Relaxed structures: PbSnSSe

Films of PbSnSSe with (11-20) faces were cut to different thicknesses. Each has the bulk's composition, and bare surfaces. The in-plane lattice was held at the bulk's, and all atoms relaxed.

PbSnSSe (R3m), relaxed in WC (SIESTA):
{"group": "R3m", "cell": {"a": 4.219, "c": 20.682}, "sites": [["Pb", "3a", 0, 0, 0.9966], ["S", "3a", 0, 0, 0.2472], ["Se", "3a", 0, 0, 0.7526], ["Sn", "3a", 0, 0, 0.5036]]}

The (11-20) surface of PbSnSSe (R3m), 6.3 Å film, relaxed in WC (SIESTA):
12
Lattice="7.3115 0.0018 0 -2.4359 6.8891 0 0 0 17.1886" pbc="T T F"
Se 1.12 1.889 6.504
Pb 6.132 3.293 6.548
Sn 1.514 6.782 6.592
S 3.434 5.247 6.689
Pb 0.02 0.038 8.594
S 4.814 1.706 8.594
Sn 2.439 3.432 8.594
Se 0.017 5.191 8.594
S 3.434 5.247 10.5
Pb 6.132 3.293 10.641
Sn 1.514 6.782 10.596
Se 1.12 1.889 10.684

The (11-20) surface of PbSnSSe (R3m), 8.4 Å film, relaxed in WC (SIESTA):
16
Lattice="7.3115 0.0018 0 -2.4359 6.8891 0 0 0 19.2828" pbc="T T F"
Pb 6.079 3.397 6.406
Sn 1.396 6.836 6.505
Se 1.227 1.782 6.577
S 3.549 5.168 6.733
S 4.808 1.741 8.235
Se -0.013 5.194 8.293
Sn 2.498 3.42 8.445
Pb 7.271 0.028 8.501
Pb 6.053 3.473 10.782
Sn 1.28 6.864 10.838
Se 1.205 1.749 10.99
S 3.59 5.185 11.048
S 4.767 1.724 12.55
Se 0.01 5.226 12.706
Sn 2.614 3.392 12.778
Pb 4.861 6.841 12.877

The (11-20) surface of PbSnSSe (R3m), 10.5 Å film, relaxed in PBEsol (GPAW):
20
Lattice="7.248 0.003 0 -2.4136 6.8261 0 0 0 21.3771" pbc="T T F"
Se 1.177 1.818 6.556
Pb -1.119 3.3 6.552
Sn 1.464 6.701 6.605
S 3.449 5.165 6.714
S 4.776 1.691 8.4
Pb 7.228 0.022 8.543
Sn 2.458 3.4 8.485
Se 0.028 5.148 8.524
Se 1.072 1.864 10.689
Pb 6.021 3.33 10.689
S 3.374 5.266 10.689
Sn 1.375 6.756 10.689
Pb 7.228 0.022 12.834
Sn 2.458 3.4 12.892
Se 0.028 5.148 12.853
S 4.776 1.691 12.978
S 3.449 5.165 14.663
Se 1.177 1.818 14.821
Pb -1.119 3.3 14.825
Sn 1.464 6.701 14.772

The (11-20) surface of PbSnSSe (R3m), 10.5 Å film, relaxed in WC (SIESTA):
20
Lattice="7.3115 0.0018 0 -2.4359 6.8891 0 0 0 21.3771" pbc="T T F"
Se 1.184 1.832 6.51
Pb -1.149 3.332 6.522
Sn 1.474 6.77 6.567
S 3.489 5.21 6.662
S 4.814 1.704 8.423
Pb 7.293 0.017 8.527
Sn 2.485 3.428 8.478
Se 0.022 5.199 8.511
Se 1.093 1.869 10.689
Pb 6.051 3.367 10.689
S 3.432 5.297 10.689
Sn 1.389 6.834 10.689
Pb 7.293 0.017 12.85
Sn 2.485 3.428 12.9
Se 0.022 5.199 12.867
S 4.814 1.704 12.954
S 3.489 5.21 14.715
Sn 1.474 6.77 14.81
Se 1.184 1.832 14.867
Pb -1.149 3.332 14.855

The (11-20) surface of PbSnSSe (R3m), 12.6 Å film, relaxed in PBEsol (GPAW):
24
Lattice="7.248 0.003 0 -2.4136 6.8261 0 0 0 23.4714" pbc="T T F"
Pb -0.921 3.151 6.486
Sn 1.744 6.515 6.549
Se 1.548 1.539 6.791
S 3.857 4.883 7.014
S 5.114 1.453 8.234
Se 0.352 4.916 8.306
Sn 2.617 3.233 8.639
Pb -2.227 6.768 8.728
Pb 5.457 3.734 10.563
Sn 3.213 0.382 10.687
Se 0.537 2.195 11.023
S 2.885 5.618 11.06
S 4.092 2.205 12.412
Se -0.67 5.608 12.448
Sn 2.006 3.795 12.785
Pb 6.664 0.321 12.909
Pb -1.021 3.355 14.743
Sn 1.41 6.646 14.832
Se 1.559 1.503 15.165
S 3.907 4.866 15.237
S 5.064 1.47 16.458
Se 0.341 4.952 16.68
Sn 2.951 3.102 16.922
Pb -2.127 6.564 16.985

The (11-20) surface of PbSnSSe (R3m), 12.6 Å film, relaxed in WC (SIESTA):
24
Lattice="7.3115 0.0018 0 -2.4359 6.8891 0 0 0 23.4714" pbc="T T F"
Pb -1.112 3.3 6.458
Sn 1.531 6.747 6.514
Se 1.624 1.518 6.776
S 3.939 4.881 6.962
S 5.194 1.444 8.25
Se 0.402 4.924 8.297
Sn 2.679 3.269 8.651
Pb -2.257 6.792 8.719
Pb 5.538 3.739 10.552
Sn 3.288 0.362 10.656
Se 0.587 2.183 11.029
S 2.968 5.629 11.029
S 4.186 2.185 12.442
Se -0.631 5.627 12.442
Sn 2.07 3.807 12.816
Pb 6.756 0.294 12.92
Pb -1.039 3.348 14.753
Sn 1.461 6.714 14.82
Se 1.62 1.48 15.174
S 3.976 4.888 15.222
S 5.157 1.437 16.509
Se 0.406 4.963 16.696
Sn 2.749 3.302 16.958
Pb -2.33 6.744 17.013
